Orthorhombic Hf3Au6Zn2Ga from first principles

This crystal was derived from HfRh2Zn (Fm-3m) by replacing 33.3% of the Zn by Ga in an ordered pattern, then replacing Rh by Au.

Method
We optimised the atoms and lattice with plane-wave r2SCAN in our DFT code, keeping the symmetry. For comparison we relaxed it with the hybrid HSE06 (our DFT code) and PBEsol (our DFT code).

Computing times, on virtual CPUs of a shared AMD EPYC server
Method | k-points | One run
r2SCAN (our DFT code) | 7×7×7 | 1.8 min on 2 CPUs
PBEsol (our DFT code) | 7×7×7 | 2.1 min on 1 CPU
OFR2 (VASP) | 7×7×7 | not given
r2SCAN+rVV10 (VASP) | 7×7×7 | not given
HSE06 (our DFT code) | 7×7×7 | 58 s on 16 CPUs
HSEsol (our DFT code) | 7×7×7 | 64 s on 16 CPUs
One run is the wall time to compute the 12-atom cell from scratch, at fixed geometry with those k-points, plus any analysis of its bands, orbitals and charges, which differs between methods.

HSE06 tends to make a metal's bands too wide and its moments too large, so a GGA is often nearer to measurement. The density of states is a broadened average over interpolated bands, and can be 20% or more from the value at the Fermi level itself.

Structure
The crystal is orthorhombic (Immm). Its primitive cell in POSCAR format:
Hf3Au6Zn2Ga
1.0
-3.2448 0 -3.2448
0 -6.6749 0
-3.2478 3.3374 6.4926
Ga Zn Au Hf
1 2 6 3
Direct
0 0.5 0
0.3324 0.8324 0.6648
0.6676 0.1676 0.3352
0.5 0.7558 0
0.8309 0.0777 0.6618
0.1691 0.4159 0.3382
0.5 0.2442 0
0.8309 0.5841 0.6618
0.1691 0.9223 0.3382
0 0 0
0.3352 0.3352 0.6704
0.6648 0.6648 0.3296

Properties
Formation energy (eV/atom): r2SCAN gives −0.450, HSE06 gives −0.456, PBEsol gives −0.459
Volume per atom (Å³): r2SCAN gives 17.58, HSE06 gives 17.72, PBEsol gives 17.27
Bulk modulus (GPa): PBEsol gives 156
Density of states within 0.4 eV of E_F (states/eV per atom): r2SCAN gives 0.31, HSE06 gives 0.26, PBEsol gives 0.32
Highest phonon at Γ (cm⁻¹): r2SCAN gives 151, PBEsol gives 154

It has no band gap in r2SCAN. It has none in HSE06 or HSEsol either.

Stability
At 0 K, r2SCAN finds no imaginary vibration at the zone centre, though the machine-learned potential MACE-MPA-0 finds a vibration that is very soft or unstable.